Mn2PtZn (P4mm)

Mn2PtZn was derived from Ti2PtZn (P4mm; itself made from TiCu by substitution) by replacing Ti by Mn.

Structure relaxed by PBE in the program VASP. Also run on that structure: LAK (VASP) and LDA (GPAW). Relaxed separately: the machine-learned potential MACE-MPA-0.

Computing times, on virtual CPUs of a shared server
Method | k-points | One run
PBE (VASP) | 11×11×6 | not given
LDA (GPAW) | 11×11×6 | 3.8 min on 2 CPUs
LAK (VASP) | 11×11×6 | not given
MACE-MPA-0 | n/a | under 1 s on 1 CPU
One run is the wall time to compute the 4-atom cell from scratch, at fixed geometry with those k-points, plus any analysis of its bands, orbitals and charges, which differs between methods.

The cell's proportions changed by 24% as it relaxed. The density of states is a broadened average over interpolated bands, and can be 20% or more from the value at the Fermi level itself. The formation energy's elemental references include antiferromagnetic fcc Mn. The Fermi velocity is from interpolated bands, which at times puts it 10 to 20% too low. Bulk Mn2PtZn was computed with parallel spins. At its relaxed geometry under PBE, the lower of two antiparallel starts ends about 105 meV per magnetic atom lower, so the moment, gap and stability given are not the ground state's.

Tetragonal, P4mm (No. 99), with a = 2.901 Å, c = 6.729 Å
Mn 1a (0, 0, 0.378), 1b (1/2, 1/2, 0.623)
Zn 1a (0, 0, 0.872)
Pt 1b (1/2, 1/2, 0.128)

At 0 K, MACE-MPA-0 finds no imaginary vibration in a supercell of 16 atoms.

Property | Method and value
Formation energy (eV/atom) | PBE gives −0.100, MACE-MPA-0 gives −0.203
Spin moment per atom (μB) | PBE gives 1.65, LAK gives 1.82, LDA gives 1.60
Volume per atom (Å³) | PBE gives 14.16, MACE-MPA-0 gives 13.52
Bulk modulus (GPa) | MACE-MPA-0 gives 113
Density of states at E_F (states/eV per atom) | PBE gives 0.61, LAK gives 0.54, LDA gives 0.70
Mean Fermi velocity (10⁵ m/s) | PBE gives 3.1, LAK gives 3.8, LDA gives 2.7

It has no band gap in PBE, and the states at the Fermi level are mainly Mn d. Local-orbital revPBE in the program SIESTA has no result, as it relaxes the crystal to another structure.